Relaxed structures from a DFT study of Mo on Mg's site in MgAl2O4 (Fd-3m)

They can include metastable forms and reference structures, such as a clean host or a free molecule. Learned potentials proposed many of the starting structures, and made any amorphous part.

A periodic cell (Al24Mg11MoO48, charge -1, atomic moments summing to 4.1 μB), relaxed in r2SCAN:
84
Lattice="-8.0847 -4.0424 4.0424 -4.0424 4.0424 8.0847 -4.0424 8.0847 -4.0424" pbc="T T T"
Al -4.076 6.063 -2.003
O -6.004 6.151 -1.887
O -9.93 3.849 -0.2
O -4.185 6.154 -0.068
O -5.999 7.968 -0.072
Al -2.114 2.03 -0.03
Al -8.089 4.041 -0.003
Al -6.081 6.063 0.014
O -3.995 1.897 0.115
O -6.182 4.147 0.123
O -7.963 5.952 0.139
Mg -7.078 1.012 1.01
Mo -11.14 5.271 1.013
Mg -7.101 9.113 1.004
O -4.004 0.076 1.939
O -10.244 1.917 1.91
O -2.208 1.896 1.904
O -7.97 4.161 1.923
O -6.168 5.952 1.934
Al -2.08 -0.017 2.047
Al -4.087 1.997 2.033
Al -6.078 4.039 2.023
O -8.232 -0.08 2.092
O -5.981 2.135 2.135
O -4.178 3.918 2.127
Al -8.043 6.086 2.064
O -12.353 3.848 2.224
O -8.18 8.017 2.155
O -9.845 6.256 2.309
Mg -9.152 3.075 3.002
Mg -5.075 7.091 3.041
Mg -5.153 -1.082 3.106
O -8.396 -1.843 3.756
O -10.06 -0.081 3.923
O -4.184 2.131 3.931
O -5.968 3.932 3.929
Al -8.128 0.025 4.024
Al -4.046 4.025 4.024
O -8.155 6.212 3.998
O -9.999 8.018 3.973
O -8.012 1.952 4.14
Al -6.095 2.04 4.051
Al -12.157 4.038 4.065
Al -10.089 6.086 4.11
Al -8.096 8.11 4.059
O -6.207 0.165 4.162
O -10.231 4.161 4.185
O -12.013 5.951 4.191
O -6.188 8.215 4.151
O -7.989 10.008 4.165
Mg -11.142 1.012 5.076
Mg -7.1 5.022 5.052
Mg -11.149 9.113 5.052
O -7.99 0.166 5.948
O -3.949 4.15 5.916
O -6.183 1.955 5.969
O -12.03 4.148 5.971
O -10.219 5.951 5.986
O -8.002 8.215 5.967
Al -6.064 0.033 6.09
Al -8.101 2.041 6.057
Al -10.129 4.039 6.076
Al -12.139 6.064 6.072
O -14.04 6.152 6.149
O -6.039 6.202 6.113
Al -6.096 8.103 6.057
O -10.016 2.135 6.173
O -8.223 3.933 6.185
O -12.225 7.968 6.155
Mg -9.046 -1.083 7.001
Mg -5.042 3.08 7.111
Mg -9.111 7.091 7.077
O -8.222 2.131 7.968
O -10.026 3.918 7.976
O -12.224 6.155 7.968
O -10.213 0.076 8.149
Al -10.121 1.997 8.066
Al -8.129 4.024 8.106
Al -14.157 6.064 8.077
O -12.038 1.897 8.157
O -6.236 4.15 8.205
O -10.248 1.896 9.945
Al -12.182 2.031 10.039
Al -10.107 -0.017 10.073

A periodic cell (Al24Mg11MoO48, charge -3, atomic moments summing to 2.7 μB), relaxed in r2SCAN:
84
Lattice="-8.0847 -4.0424 4.0424 -4.0424 4.0424 8.0847 -4.0424 8.0847 -4.0424" pbc="T T T"
Al -4.062 6.103 -1.997
O -6.008 6.128 -1.844
O -0.56 1.102 -0.533
O -9.967 3.899 -0.198
O -4.173 6.177 -0.069
O -6.013 7.968 -0.058
Al -2.049 1.937 0.044
Al -8.129 4.072 -0.008
Al -6.095 6.073 0.025
O -4.012 1.878 0.122
O -6.208 4.163 0.12
O -7.992 5.975 0.138
Mo -11.302 5.553 0.853
Mg -7.117 0.992 1.048
Mg -7.132 9.165 0.981
O -10.206 1.923 1.947
O -8.001 4.186 1.926
O -6.189 5.972 1.93
O -4.16 0.059 2.005
O -2.301 1.816 1.957
Al -4.147 1.963 2.024
Al -6.1 4.055 2.016
Al -8.085 6.117 2.049
O -8.195 -0.17 2.148
Al -2.155 -0.058 2.075
Al -10.085 -0.003 2.068
O -6.031 2.168 2.132
O -4.202 3.933 2.061
O -12.351 3.898 2.186
O -9.904 6.311 2.249
O -8.129 8.054 2.211
Mg -9.102 3.056 3.05
Mg -5.07 7.099 3.048
Mg -5.36 -1.107 3.182
O -4.176 2.167 3.863
O -5.967 3.986 3.9
Al -3.98 4.015 3.933
O -10.006 -0.171 3.958
Al -12.16 4.072 4.024
O -8.173 6.216 3.981
O -9.942 8.054 4.024
Al -6.062 2.127 4.104
Al -10.104 6.117 4.068
Al -8.056 8.131 4.098
Al -7.939 -0.138 4.213
O -7.965 1.948 4.187
O -10.227 4.186 4.152
O -12.015 5.975 4.161
O -6.157 8.245 4.176
O -7.966 10.04 4.188
O -5.996 0.345 4.308
Mg -11.105 0.992 5.035
Mg -11.173 9.165 5.021
Mg -7.093 5.049 5.06
O -3.815 3.955 5.719
O -12.033 4.162 5.945
O -6.121 2.132 6.031
O -10.223 5.971 5.964
O -7.977 8.244 5.996
Al -8.048 2.127 6.09
O -10.021 2.168 6.121
Al -10.137 4.055 6.053
O -13.998 6.128 6.145
Al -12.128 6.072 6.058
O -6.059 6.245 6.093
O -12.211 7.967 6.14
Al -5.993 0.169 6.16
O -7.845 0.345 6.157
O -8.253 3.986 6.186
Mg -8.972 -1.105 6.796
Mg -9.105 7.1 7.082
Mg -4.979 3.266 7.175
O -10.149 0.058 7.993
Al -10.129 1.962 8.005
O -8.289 2.167 7.976
O -10.092 3.933 7.951
O -12.222 6.177 7.98
O -12.03 1.878 8.141
Al -14.151 6.103 8.091
Al -8.221 4.014 8.173
O -6.434 3.954 8.338
O -10.194 1.815 9.85
Al -10.078 -0.057 9.998
Al -12.107 1.937 10.106

A periodic cell (Al52Mg25MoO104, charge +4), relaxed in r2SCAN:
182
Lattice="12.1271 4.0424 0 4.0424 0 12.1271 0 -12.1271 4.0424" pbc="T T T"
Mg 9.115 1.006 1.002
O 10.029 -2.172 1.934
O 1.899 -2.123 1.889
O 4.145 0.113 1.897
O 12.246 0.059 1.9
Al 2.041 -4.087 2.028
Al 8.11 -2.042 2.037
Al 6.126 -0.026 2.033
Al 12.133 1.873 2.012
O 3.926 -4.158 2.125
O 6.192 -1.914 2.127
O 8.016 -0.12 2.132
O 10.277 2.187 2.094
Mg 7.031 -5.046 3.024
Mg 11.101 -1.016 3.033
Mg 3.056 -1.041 3.057
O 6.153 -8.21 3.94
O 3.923 -5.953 3.941
O 2.125 -4.136 3.922
O 7.995 -1.912 3.937
O 6.195 -0.102 3.919
O 12.054 2.188 3.872
Al 8.042 -8.092 4.026
O 12.124 -6.059 4.035
Al 2.039 -6.024 4.039
O 10.274 -4.209 3.97
Al 4.052 -4.036 4.042
Al 6.078 -2.025 4.046
Al 8.114 0.001 4.036
Al 10.118 2.025 4.04
Al 9.96 -6.062 4.05
Al 12.131 -3.904 4.051
O 1.89 0.122 4.136
O 10.033 0.139 4.138
O 8.234 1.93 4.122
O 4.141 -10.243 4.166
O 1.898 -7.994 4.175
O 10.013 -7.955 4.168
O 8.145 -6.174 4.159
O 5.951 -3.928 4.158
O 4.165 -2.132 4.152
O 12.245 -2.091 4.166
Mg 5.056 0.998 5.035
Mo 1.012 -11.12 5.052
Mg 5.042 -7.074 5.054
Mg 9.097 -3.038 5.062
Mg 13.138 1.019 5.057
O 6.002 -10.231 5.946
O 8.151 -7.965 5.947
O 10.008 -6.182 5.945
O 4.149 -3.92 5.948
O 12.247 -3.947 5.948
O 5.954 -2.126 5.949
O 8.219 0.131 5.931
O 10.023 1.942 5.93
O 1.907 -6.127 5.957
O 2.028 -10.104 6.072
Al 4.187 -10.12 6.06
O 3.874 -8.259 6.139
Al 9.964 -8.079 6.061
O 12.119 -8.093 6.069
Al 2.015 -7.942 6.068
Al 8.034 -6.042 6.085
Al 6.052 -4.031 6.068
Al 4.045 -2.024 6.056
Al 12.108 -1.973 6.088
Al 10.114 0.02 6.066
Al 14.153 4.022 6.108
O 6.151 -5.95 6.178
O 7.973 -4.153 6.181
O 2.123 -1.904 6.178
O 10.216 -1.904 6.171
O 3.921 -0.103 6.156
O 12.015 -0.09 6.181
Mg 7.102 -1.013 7.024
Mg 7.077 -9.099 7.091
Mg 3.041 -5.012 7.085
Mg 11.077 -5.016 7.116
O 3.874 -10.037 7.916
O 2.095 -8.256 7.922
O 10.271 -8.161 7.918
O 7.966 -5.96 7.976
O 6.165 -4.152 7.983
O 3.942 -1.907 7.973
O 12.012 -1.911 7.977
O 10.209 -0.104 7.978
Al 4.037 -0.023 8.044
Al 4.037 -8.091 8.075
Al 6.041 -6.065 8.079
Al 8.066 -4.034 8.099
Al 10.093 -2.005 8.097
Al 12.125 0.009 8.1
O 5.958 0.11 8.139
Al 14.151 2.01 8.095
Al 2.014 -10.112 8.228
Al 12.125 -8.081 8.231
O 5.923 -7.994 8.16
O 4.119 -6.201 8.169
O 12.244 -6.186 8.186
O 9.972 -3.91 8.222
O 8.172 -2.107 8.219
O 14.036 0.111 8.203
O 12.245 1.912 8.211
Mg 9.1 -7.069 9.096
Mg 5.048 -3.034 9.099
Mg 13.13 -3.035 9.093
Mg 9.093 1.014 9.097
O 4.131 -8.01 9.959
O 12.235 -7.973 10.046
O 5.931 -6.2 9.973
O 14.028 -6.184 10.041
O 8.168 -3.913 10.021
O 9.974 -2.11 10.025
Al 6.072 -0.002 9.955
O 4.177 0.119 10.009
O 12.243 0.107 10.005
O 14.04 1.896 9.999
Al 8.103 -10.094 10.083
Al 6.06 -8.095 10.079
Al 4.028 -6.091 10.09
Al 10.096 -4.032 10.127
Al 8.084 -2.022 10.109
Al 14.146 -0.017 10.106
Al 12.136 2.016 10.107
O 6.182 -10 10.177
O 7.974 -8.194 10.198
O 10.215 -5.95 10.22
Al 12.104 -6.047 10.157
O 3.939 -4.173 10.217
O 12.022 -4.155 10.227
O 14.255 -1.933 10.219
O 10.219 2.12 10.224
O 6.142 -1.859 10.269
O 7.925 -0.082 10.273
Mg 3.033 -9.083 11.116
Mg 7.074 -5.108 11.09
Mg 11.17 -1.041 11.119
Mg 15.136 3.006 11.091
Mg 11.108 -9.108 11.162
O 7.975 -10.005 12.001
O 6.163 -8.212 11.998
O 14.27 -8.191 12.039
O 3.933 -5.996 12.01
O 12.012 -5.953 12.041
O 10.214 -4.149 12.028
O 14.273 -0.134 12.028
O 12.036 2.141 12.027
Al 6.087 -10.098 12.066
Al 8.086 -8.085 12.114
Al 10.093 -6.064 12.14
Al 4.032 -4.106 12.105
Al 6.062 -2.176 12.122
Al 14.156 -2.052 12.133
O 7.919 -1.863 12.05
O 6.07 -0.012 12.121
Al 8.238 -0.01 12.131
Al 10.148 2.024 12.108
O 4.165 -10.228 12.192
O 9.99 -7.974 12.241
O 8.187 -6.183 12.239
Al 12.127 -4.053 12.152
O 5.952 -3.992 12.234
O 4.167 -2.127 12.244
O 10.054 0.103 12.241
O 14.056 -3.97 12.27
O 12.261 -2.158 12.262
Mg 5.063 -7.095 13.137
Mg 9.095 -3.032 13.145
Mg 13.135 -7.077 13.151
O 5.948 -10.235 14.047
Al 4.053 -10.114 14.007
O 8.193 -7.979 14.027
O 9.982 -6.183 14.044
Al 10.097 -8.09 14.141
Al 8.086 -6.075 14.147
O 12.262 -3.962 14.073
Al 14.153 -4.056 14.156
O 3.971 -8.258 14.318
O 12.014 -8.189 14.27
O 6.165 -5.975 14.272
O 14.319 -5.992 14.319
Mg 7.102 -9.075 15.137

A periodic cell (Al52Mg25MoO104, charge +2, atomic moments summing to 1.8 μB), relaxed in r2SCAN:
182
Lattice="12.1271 4.0424 0 4.0424 0 12.1271 0 -12.1271 4.0424" pbc="T T T"
Mg 9.101 1.009 1.008
O 1.905 -2.118 1.902
O 10.007 -2.144 1.92
O 4.141 0.115 1.903
O 12.241 0.092 1.907
Al 2.03 -4.059 2.026
Al 8.092 -2.026 2.027
Al 6.088 -0.01 2.028
Al 12.125 1.951 2.023
O 3.929 -4.151 2.131
O 6.176 -1.91 2.13
O 7.99 -0.112 2.132
O 10.237 2.152 2.119
Mg 7.059 -5.049 3.029
Mg 11.109 -1.011 3.033
Mg 3.051 -1.03 3.05
O 6.164 -8.2 3.934
O 3.928 -5.955 3.934
O 12.034 -5.969 3.95
O 10.236 -4.172 3.946
O 2.13 -4.144 3.929
O 7.982 -1.91 3.933
O 6.177 -0.106 3.927
O 12.03 2.152 3.912
Al 8.067 -8.088 4.035
Al 10.035 -6.059 4.041
Al 2.029 -6.046 4.04
Al 4.049 -4.042 4.047
Al 12.124 -3.972 4.042
Al 6.071 -2.024 4.046
Al 8.093 0.001 4.04
Al 10.107 2.021 4.045
O 1.903 0.117 4.138
O 10.008 0.122 4.147
O 8.208 1.919 4.142
O 4.139 -10.226 4.16
O 1.904 -7.989 4.162
O 10.012 -7.965 4.161
O 8.177 -6.174 4.156
O 5.955 -3.932 4.156
O 4.16 -2.134 4.157
O 12.24 -2.115 4.158
Mg 5.055 1.008 5.048
Mo 1.011 -11.117 5.052
Mg 5.05 -7.071 5.054
Mg 9.093 -3.032 5.055
Mg 13.138 1.014 5.056
O 10.01 -6.178 5.949
O 12.242 -3.945 5.95
O 8.203 0.119 5.945
O 10.005 1.922 5.946
O 5.971 -10.221 5.95
O 8.179 -7.97 5.951
O 1.908 -6.156 5.954
O 4.152 -3.93 5.955
O 5.956 -2.13 5.954
Al 4.112 -10.106 6.066
Al 10.037 -8.086 6.067
Al 2.023 -8.015 6.069
Al 8.064 -6.053 6.074
Al 6.061 -4.038 6.066
Al 4.047 -2.025 6.064
Al 12.117 -2 6.075
Al 10.108 0.007 6.065
Al 14.152 4.035 6.082
O 2.114 -10.014 6.157
O 3.912 -8.216 6.162
O 12.035 -8.178 6.157
O 6.166 -5.953 6.176
O 7.978 -4.153 6.178
O 2.13 -1.906 6.173
O 10.215 -1.911 6.172
O 3.928 -0.108 6.166
O 12.016 -0.102 6.175
Mg 7.075 -9.096 7.082
Mg 3.035 -5.038 7.079
Mg 11.092 -5.028 7.1
Mg 7.085 -1.009 7.055
O 3.912 -10.009 7.954
O 2.118 -8.216 7.956
O 10.236 -8.182 7.955
O 7.975 -5.955 7.976
O 6.171 -4.152 7.978
O 3.934 -1.907 7.977
O 12.014 -1.913 7.975
O 10.213 -0.107 7.975
Al 4.043 -8.083 8.084
Al 6.058 -6.063 8.084
Al 8.075 -4.037 8.093
Al 10.099 -2.011 8.091
Al 4.039 -0.008 8.068
Al 12.126 0.003 8.089
Al 14.145 2.015 8.086
Al 2.022 -10.104 8.155
Al 12.123 -8.087 8.155
O 5.943 -7.981 8.184
O 4.141 -6.183 8.186
O 12.242 -6.179 8.183
O 9.983 -3.918 8.209
O 8.184 -2.119 8.205
O 5.954 0.112 8.175
O 14.037 0.109 8.196
O 12.237 1.912 8.197
Mg 9.095 -7.073 9.098
Mg 5.052 -3.032 9.095
Mg 13.136 -3.029 9.095
Mg 9.096 1.012 9.095
O 4.144 -7.985 9.983
O 12.237 -7.972 10.014
O 5.945 -6.183 9.989
O 14.034 -6.177 10.012
O 8.183 -3.923 10.008
O 9.987 -2.12 10.008
Al 6.069 -0.003 10.035
O 4.162 0.117 10.011
O 12.238 0.108 9.998
O 14.035 1.903 9.993
Al 8.09 -10.101 10.1
Al 6.062 -8.087 10.099
Al 4.038 -6.07 10.101
Al 12.116 -6.053 10.127
Al 10.101 -4.035 10.116
Al 8.086 -2.022 10.106
Al 14.146 -0.007 10.104
Al 12.128 2.017 10.102
O 6.175 -9.996 10.202
O 7.974 -8.194 10.21
O 10.216 -5.95 10.214
O 3.935 -4.154 10.217
O 12.019 -4.151 10.216
O 6.162 -1.891 10.236
O 14.258 -1.917 10.217
O 7.956 -0.098 10.237
O 10.215 2.13 10.22
Mg 3.032 -9.088 11.117
Mg 11.112 -9.099 11.133
Mg 7.073 -5.073 11.107
Mg 11.137 -1.021 11.118
Mg 15.141 3.012 11.098
O 7.974 -9.998 12.015
O 6.17 -8.201 12.014
O 14.263 -8.193 12.027
O 3.933 -5.968 12.015
O 12.017 -5.952 12.025
O 10.216 -4.149 12.021
O 7.955 -1.892 12.029
O 6.158 -0.095 12.034
O 14.264 -0.114 12.021
O 12.026 2.136 12.019
Al 6.074 -10.1 12.104
Al 8.088 -8.081 12.12
Al 10.102 -6.062 12.131
Al 4.036 -4.066 12.117
Al 12.127 -4.044 12.134
Al 6.068 -2.094 12.122
Al 14.151 -2.029 12.129
Al 8.158 -0.005 12.125
Al 10.123 2.025 12.119
O 4.157 -10.219 12.221
O 9.996 -7.972 12.237
O 8.193 -6.174 12.236
O 5.952 -3.953 12.238
O 14.045 -3.944 12.249
O 4.161 -2.12 12.243
O 12.246 -2.139 12.247
O 10.017 0.11 12.239
Mg 5.056 -7.079 13.137
Mg 13.135 -7.074 13.141
Mg 9.096 -3.033 13.14
O 8.198 -7.971 14.031
O 9.994 -6.174 14.04
O 12.246 -3.941 14.05
O 5.948 -10.224 14.051
Al 4.041 -10.104 14.079
Al 10.105 -8.082 14.143
Al 8.089 -6.064 14.145
Al 14.147 -4.043 14.149
O 3.945 -8.216 14.28
O 12.019 -8.194 14.265
O 6.172 -5.962 14.264
O 14.279 -5.966 14.28
Mg 7.093 -9.077 15.141

A periodic cell (Al52Mg25MoO104, atomic moments summing to 3.5 μB), relaxed in r2SCAN:
182
Lattice="12.1271 4.0424 0 4.0424 0 12.1271 0 -12.1271 4.0424" pbc="T T T"
Mg 9.085 1.003 1.011
O 1.909 -2.155 1.916
O 9.977 -2.111 1.901
O 4.148 0.12 1.909
O 12.238 0.085 1.91
Al 2.033 -4.049 2.018
Al 8.071 -2.012 2.016
Al 6.055 0.003 2.022
O 3.941 -4.154 2.131
O 6.164 -1.905 2.13
O 7.962 -0.106 2.135
Al 12.12 1.953 2.06
O 10.196 2.102 2.152
Mg 7.074 -5.046 3.027
Mg 3.012 -0.997 3.019
Mg 11.096 -1.004 3.031
O 12.004 -5.813 3.794
O 6.181 -8.193 3.935
O 3.94 -5.947 3.934
O 2.141 -4.146 3.931
O 10.196 -4.115 3.917
O 7.963 -1.907 3.93
O 6.164 -0.106 3.933
Al 6.062 -10.102 4.042
Al 8.095 -8.087 4.039
Al 2.032 -6.044 4.042
Al 10.084 -6.027 4.02
Al 4.047 -4.034 4.04
Al 12.119 -3.964 4.005
Al 6.055 -2.016 4.041
Al 8.072 -0.001 4.049
O 11.997 2.077 3.991
O 8.196 -6.178 4.143
O 5.955 -3.928 4.15
O 4.145 -2.122 4.148
O 12.241 -2.092 4.149
Al 10.094 2.003 4.063
O 4.152 -10.213 4.158
O 10.05 -7.955 4.169
O 1.911 -7.944 4.151
O 1.91 0.109 4.179
O 9.978 0.099 4.164
O 8.185 1.907 4.162
Mg 5.058 -7.07 5.049
Mo 0.839 -11.025 5.146
Mg 9.085 -3.015 5.057
Mg 5.054 1.013 5.061
Mg 13.154 0.99 5.078
O 8.195 -7.983 5.947
O 9.982 -6.181 5.945
O 12.239 -3.891 5.94
O 5.957 -10.21 5.955
O 1.916 -6.145 5.956
O 4.156 -3.929 5.953
O 5.954 -2.131 5.953
O 8.183 0.107 5.961
O 9.983 1.903 5.971
Al 4.061 -10.094 6.072
Al 10.083 -8.108 6.098
Al 2.025 -8.036 6.076
Al 8.081 -6.063 6.06
Al 6.068 -4.042 6.059
Al 4.045 -2.02 6.062
Al 12.126 -2.001 6.068
Al 2.029 -0.003 6.082
Al 10.096 -0.003 6.074
O 2.172 -9.925 6.237
O 3.942 -8.174 6.184
O 6.177 -5.954 6.168
O 7.978 -4.155 6.164
O 2.137 -1.913 6.183
O 10.216 -1.907 6.173
O 3.936 -0.112 6.176
O 12.012 -0.105 6.187
O 11.997 -8.335 6.308
Mg 11.162 -5.086 7.04
Mg 7.075 -9.096 7.081
Mg 3.041 -5.042 7.082
Mg 7.075 -1.019 7.081
O 3.941 -9.983 7.993
O 2.135 -8.173 7.996
O 10.196 -8.21 8.009
O 7.978 -5.96 7.968
O 6.182 -4.156 7.966
O 3.935 -1.913 7.977
O 12.018 -1.907 7.978
O 10.214 -0.114 7.98
Al 2.025 -10.093 8.13
Al 4.048 -8.073 8.092
Al 6.069 -6.06 8.083
Al 8.101 -4.051 8.073
Al 10.112 -2.033 8.08
Al 4.045 -0.002 8.082
Al 12.123 0.001 8.092
Al 14.15 2.02 8.089
Al 12.117 -8.123 8.16
O 5.96 -7.968 8.197
O 4.16 -6.163 8.196
O 12.239 -6.189 8.233
O 10.017 -3.952 8.176
O 8.206 -2.145 8.184
O 5.952 0.112 8.187
O 14.037 0.112 8.196
O 12.237 1.912 8.201
Mg 9.088 -7.068 9.107
Mg 5.057 -3.043 9.082
Mg 13.129 -3.022 9.106
Mg 9.1 1.016 9.091
O 4.157 -7.962 9.999
O 12.24 -7.983 10.034
O 5.959 -6.164 9.997
O 14.041 -6.174 10.021
O 8.205 -3.943 9.982
O 10.001 -2.143 9.985
O 4.15 0.127 9.989
O 12.234 0.113 10.001
O 14.038 1.914 9.998
Al 8.079 -10.106 10.112
Al 6.067 -8.075 10.107
Al 4.044 -6.053 10.103
Al 12.125 -6.063 10.125
Al 10.111 -4.05 10.095
Al 8.089 -2.029 10.096
Al 6.071 -0.008 10.089
Al 14.146 0.006 10.104
Al 12.129 2.023 10.108
O 6.174 -9.988 10.214
O 7.974 -8.192 10.223
O 10.216 -5.959 10.224
O 12.017 -4.153 10.219
O 3.929 -4.144 10.211
O 6.182 -1.936 10.189
O 14.256 -1.9 10.212
O 7.992 -0.117 10.195
O 10.219 2.133 10.217
Mg 3.03 -9.072 11.115
Mg 11.105 -9.107 11.131
Mg 7.085 -5.048 11.113
Mg 11.102 -1.008 11.109
Mg 15.171 3.024 11.106
O 7.975 -9.992 12.019
O 6.176 -8.188 12.013
O 14.262 -8.197 12.026
O 3.926 -5.943 12.006
O 12.014 -5.949 12.026
O 10.213 -4.154 12.014
O 7.99 -1.93 12.005
O 6.207 -0.172 11.95
O 14.256 -0.102 12.014
O 12.023 2.137 12.018
Al 6.069 -10.101 12.116
Al 8.084 -8.083 12.135
Al 10.105 -6.063 12.132
Al 4.041 -4.041 12.12
Al 12.117 -4.033 12.124
Al 6.069 -2.034 12.116
Al 14.139 -2.008 12.12
Al 8.081 -0.007 12.117
O 4.152 -10.209 12.211
O 9.995 -7.976 12.246
O 8.195 -6.173 12.241
O 5.954 -3.939 12.233
O 14.025 -3.915 12.225
O 12.224 -2.119 12.23
O 9.992 0.117 12.236
O 4.149 -2.135 12.252
Mg 13.135 -7.073 13.133
Mg 5.067 -7.043 13.114
Mg 9.1 -3.035 13.136
O 5.953 -10.207 14.012
O 8.19 -7.979 14.049
O 9.999 -6.175 14.043
O 12.226 -3.92 14.032
Al 4.039 -10.064 14.081
Al 14.137 -4.017 14.13
O 3.913 -8.131 14.204
Al 10.104 -8.085 14.154
Al 8.09 -6.066 14.152
O 14.243 -5.928 14.232
O 12.026 -8.193 14.263
O 6.184 -5.949 14.258
Mg 7.052 -9.104 15.171

A periodic cell (Al52Mg25MoO104, charge -2, atomic moments summing to 3.4 μB), relaxed in r2SCAN:
182
Lattice="12.1271 4.0424 0 4.0424 0 12.1271 0 -12.1271 4.0424" pbc="T T T"
Mg 9.081 1.04 0.994
O 10.019 -2.151 1.927
O 1.904 -2.121 1.9
O 4.163 0.112 1.919
O 12.233 0.126 1.914
Al 2.019 -4.017 2.004
Al 8.104 -2.023 2.021
Al 6.065 -0.007 2.012
Al 12.112 2.052 2.012
O 3.933 -4.137 2.099
O 6.191 -1.911 2.126
O 7.988 -0.114 2.125
O 10.181 2.092 2.172
Mg 7.073 -5.062 3.005
Mg 2.999 -0.976 3.004
Mg 11.14 -1.019 3.043
O 6.108 -8.211 3.932
O 3.973 -5.886 3.912
O 10.25 -4.262 3.942
O 2.142 -4.112 3.913
O 8.004 -1.92 3.934
O 6.196 -0.117 3.926
O 12.011 2.132 3.944
Al 10.027 -6.18 3.995
Al 4.062 -4.016 4.003
Al 6.082 -2.02 4.026
Al 8.105 -0.006 4.035
Al 7.976 -8.13 4.088
O 8.127 -6.208 4.148
Al 2.052 -5.993 4.068
O 5.972 -3.918 4.124
O 4.157 -2.116 4.112
Al 10.11 2.016 4.05
O 4.148 -10.22 4.162
O 9.76 -8.17 4.237
O 2.093 -7.798 4.237
Al 12.264 -4.133 4.168
O 12.267 -2.127 4.174
O 1.905 0.124 4.158
O 10.01 0.103 4.161
O 8.191 1.901 4.16
Mo 0.872 -10.653 4.91
Mg 5.027 -7.046 5.045
Mg 9.153 -3.069 5.032
Mg 13.134 1.018 5.042
Mg 5.086 0.994 5.062
O 9.915 -6.23 5.942
O 4.166 -3.922 5.915
O 5.961 -2.13 5.92
O 8.206 0.11 5.942
O 5.953 -10.231 5.961
O 8.075 -7.976 6.014
O 1.963 -6.047 5.996
Al 6.071 -4.031 6.048
Al 4.031 -2.036 6.013
O 9.992 1.911 5.957
Al 14.133 4.031 6.045
Al 4.07 -10.088 6.096
Al 10.035 -8.126 6.079
Al 2.087 -7.991 6.128
Al 8.049 -6.081 6.064
O 12.328 -3.758 6.125
Al 12.172 -1.953 6.09
O 3.928 -0.134 6.118
Al 10.107 0.004 6.069
O 11.937 -8.223 6.203
O 4.003 -8.149 6.243
O 6.15 -5.928 6.178
O 7.978 -4.149 6.155
O 2.12 -1.917 6.152
O 10.232 -1.896 6.168
O 12.018 -0.071 6.188
O 2.25 -9.906 6.299
Mg 11.192 -5.107 6.931
Mg 7.127 -1.059 7.031
Mg 7.024 -9.115 7.125
Mg 3.079 -4.98 7.119
O 3.935 -1.965 7.888
O 3.987 -9.975 8.036
O 10.177 -8.208 8.001
O 7.96 -5.936 7.98
O 6.18 -4.124 7.966
O 12.028 -1.839 8.017
Al 4.09 -0.055 7.985
O 10.212 -0.097 7.973
Al 2.045 -10.079 8.123
O 2.189 -8.146 8.053
Al 4.071 -8.064 8.131
Al 12.11 -8.067 8.06
Al 6.064 -6.032 8.1
Al 8.116 -4.047 8.065
Al 10.138 -2.033 8.071
Al 12.123 0.036 8.108
O 6.019 0.095 8.075
Al 14.158 2.038 8.095
O 5.966 -7.94 8.235
O 12.242 -6.158 8.212
O 4.17 -6.135 8.23
O 10.04 -3.959 8.154
O 8.236 -2.151 8.179
O 14.041 0.146 8.222
O 12.234 1.936 8.204
Mg 9.081 -7.057 9.09
Mg 5.04 -3.006 9.09
Mg 13.135 -3.001 9.101
Mg 9.078 1.014 9.079
O 4.244 -0.096 9.765
O 12.223 -7.974 9.992
O 4.166 -7.944 10.036
O 14.039 -6.177 10.012
O 5.963 -6.141 10.019
O 8.23 -3.948 9.979
O 10.024 -2.148 9.983
Al 6.086 -0.053 10.036
O 12.24 0.141 10.016
O 14.051 1.967 10.022
Al 8.088 -10.098 10.101
Al 6.07 -8.058 10.127
Al 12.123 -6.064 10.096
Al 4.048 -6.038 10.131
Al 10.131 -4.055 10.077
Al 8.113 -2.038 10.1
Al 14.155 0.048 10.13
Al 12.125 2.043 10.123
O 6.185 -9.976 10.197
O 7.975 -8.178 10.223
O 10.212 -5.956 10.214
O 3.935 -4.131 10.228
O 12.032 -4.15 10.22
O 6.229 -1.963 10.179
O 14.262 -1.881 10.229
O 8.006 -0.14 10.181
O 10.187 2.125 10.2
Mg 3.03 -9.09 11.121
Mg 11.103 -9.091 11.113
Mg 7.085 -5.022 11.123
Mg 11.119 -1.004 11.112
Mg 15.213 3.236 11.174
O 6.203 -0.151 11.938
O 7.981 -9.989 11.995
O 6.163 -8.196 12.021
O 14.259 -8.21 11.978
O 11.997 -5.96 12.002
O 3.939 -5.937 12.041
O 10.222 -4.154 12.01
O 7.994 -1.927 12.008
O 14.256 -0.099 12.033
O 11.925 2.088 12.02
Al 6.07 -10.13 12.094
Al 8.065 -8.088 12.14
Al 10.093 -6.064 12.122
Al 4.037 -4.01 12.136
Al 12.137 -4.044 12.129
Al 6.055 -1.998 12.11
Al 14.156 -2.012 12.134
Al 8.055 -0.003 12.121
Al 10.058 1.996 12.111
O 4.157 -10.261 12.171
O 9.975 -7.977 12.236
O 8.183 -6.172 12.237
O 5.947 -3.913 12.23
O 14.045 -3.909 12.225
O 4.139 -2.114 12.229
O 12.244 -2.12 12.239
O 9.976 0.089 12.233
Mg 13.086 -7.129 13.091
Mg 9.113 -3.024 13.128
Mg 5.038 -7.098 13.176
O 5.951 -10.284 13.958
O 9.975 -6.182 14.03
O 12.232 -3.916 14.034
Al 4.004 -10.225 14.07
Al 10.058 -8.101 14.15
O 8.143 -7.993 14.05
Al 8.065 -6.066 14.148
O 14.136 -5.926 14.127
Al 14.172 -4.081 14.159
O 3.956 -8.302 14.279
O 11.962 -8.202 14.261
O 6.164 -5.925 14.254
Mg 6.934 -9.149 15.226
O 15.644 -6.91 15.643
